Relaxed structures: TiTaN2

Films of TiTaN2 with (10-10) faces were cut to different thicknesses. Each has the bulk's composition, and bare surfaces. The in-plane lattice was held at the bulk's, and all atoms relaxed.

The (10-10) surface of TiTaN2 (P-3m1), 5.1 Å film, relaxed in PBE:
8
Lattice="2.9347 0 0 0 5.5942 0 0 0 17.2362" pbc="T T F"
N 0 1.304 6.749
Ti 1.467 0.085 7.321
Ta 1.467 2.7 7.387
N 0 4.217 8.158
N 1.467 1.377 9.079
Ta 0 2.894 9.85
Ti 0 5.509 9.916
N 1.467 4.29 10.487

The (10-10) surface of TiTaN2 (P-3m1), 7.6 Å film, relaxed in PBE:
12
Lattice="2.9347 0 0 0 5.5942 0 0 0 19.778" pbc="T T F"
N 0 1.328 6.74
Ti 1.467 0.068 7.314
Ta 1.467 2.699 7.36
N 0 4.204 8.184
N 1.467 1.333 9.042
Ti 0 0 9.889
Ta 0 2.797 9.889
N 1.467 4.261 10.736
N 0 1.39 11.594
Ta 1.467 2.895 12.418
Ti 1.467 5.526 12.464
N 0 4.266 13.038

The (10-10) surface of TiTaN2 (P-3m1), 10.2 Å film, relaxed in PBE:
16
Lattice="2.9347 0 0 0 5.5942 0 0 0 22.3197" pbc="T T F"
N 0 1.311 6.732
Ti 1.467 0.061 7.318
Ta 1.467 2.693 7.383
N 0 4.223 8.149
N 1.467 1.324 9.046
Ta 0 2.804 9.844
Ti 0 5.575 9.921
N 1.467 4.223 10.763
N 0 1.371 11.557
Ti 1.467 0.019 12.399
Ta 1.467 2.79 12.476
N 0 4.27 13.274
N 1.467 1.371 14.171
Ta 0 2.901 14.936
Ti 0 5.533 15.001
N 1.467 4.283 15.588

The (10-10) surface of TiTaN2 (P-3m1), 12.7 Å film, relaxed in PBE:
20
Lattice="2.9347 0 0 0 5.5942 0 0 0 24.8615" pbc="T T F"
N 0 1.314 6.725
Ti 1.467 0.052 7.309
Ta 1.467 2.684 7.362
N 0 4.21 8.159
N 1.467 1.34 9.042
Ta 0 2.801 9.864
Ti 0 5.573 9.893
N 1.467 4.245 10.75
N 0 1.36 11.566
Ti 1.467 0 12.431
Ta 1.467 2.797 12.431
N 0 4.234 13.296
N 1.467 1.349 14.111
Ti 0 0.021 14.968
Ta 0 2.793 14.998
N 1.467 4.254 15.819
N 0 1.384 16.702
Ta 1.467 2.91 17.5
Ti 1.467 5.543 17.553
N 0 4.28 18.137
